Relaxed structures: BiSe

The crystal structure of BiSe was changed from P-3m1 to rocksalt, NiAs type or P21/c. The composition was held, and the atoms and the lattice relaxed within each structure's symmetry.

BiSe (P-3m1), relaxed in PBE+D3(BJ) (VASP):
{"group": "P-3m1", "cell": {"a": 4.221, "c": 22.643}, "sites": [["Bi", "2c", 0, 0, 0.1207], ["Bi", "2d", "1/3", "2/3", 0.286], ["Bi", "2d", "1/3", "2/3", 0.5394], ["Se", "2c", 0, 0, 0.355], ["Se", "2d", "1/3", "2/3", 0.0536], ["Se", "2d", "1/3", "2/3", 0.7954]]}

BiSe (Fm-3m), unstable to distortion according to a learned potential, relaxed in PBE+D3(BJ) (VASP):
{"group": "Fm-3m", "cell": {"a": 6.079}, "sites": [["Bi", "4a", 0, 0, 0], ["Se", "4b", 0, 0, 0.5]]}

BiSe (Fm-3m), unstable to distortion according to a learned potential, relaxed in LDA (CP2K):
{"group": "Fm-3m", "cell": {"a": 6.037}, "sites": [["Bi", "4a", 0, 0, 0], ["Se", "4b", 0, 0, 0.5]]}

BiSe (P63/mmc), relaxed in PBE+D3(BJ) (VASP):
{"group": "P6_3/mmc", "cell": {"a": 3.832, "c": 8.412}, "sites": [["Bi", "2a", 0, 0, 0], ["Se", "2c", "1/3", "2/3", 0.25]]}

BiSe (P63/mmc), relaxed in LDA (CP2K):
{"group": "P6_3/mmc", "cell": {"a": 3.856, "c": 8.252}, "sites": [["Bi", "2a", 0, 0, 0], ["Se", "2c", "1/3", "2/3", 0.25]]}

BiSe (P21/c), relaxed in PBE+D3(BJ) (VASP):
{"group": "P2_1/c", "cell": {"a": 5.856, "b": 6.866, "c": 8.296, "beta": 134.77}, "sites": [["Bi", "4e", 0.3495, 0.1866, 0.8494], ["Se", "4e", 0.2182, 0.657, 0.7185]]}

BiSe (P21/c), relaxed in r2SCAN+D4 (VASP) (doubtful: it relaxed to a cell whose proportions differ from the given one's by over 8%):
{"group": "P2_1/c", "cell": {"a": 5.725, "b": 7.51, "c": 8.276, "beta": 133.61}, "sites": [["Bi", "4e", 0.3777, 0.1802, 0.878], ["Se", "4e", 0.217, 0.6585, 0.7161]]}

BiSe (P21/c), relaxed in LDA (CP2K):
{"group": "P2_1/c", "cell": {"a": 5.811, "b": 6.835, "c": 8.251, "beta": 134.75}, "sites": [["Bi", "4e", 0.3573, 0.189, 0.8572], ["Se", "4e", 0.2139, 0.6545, 0.7142]]}
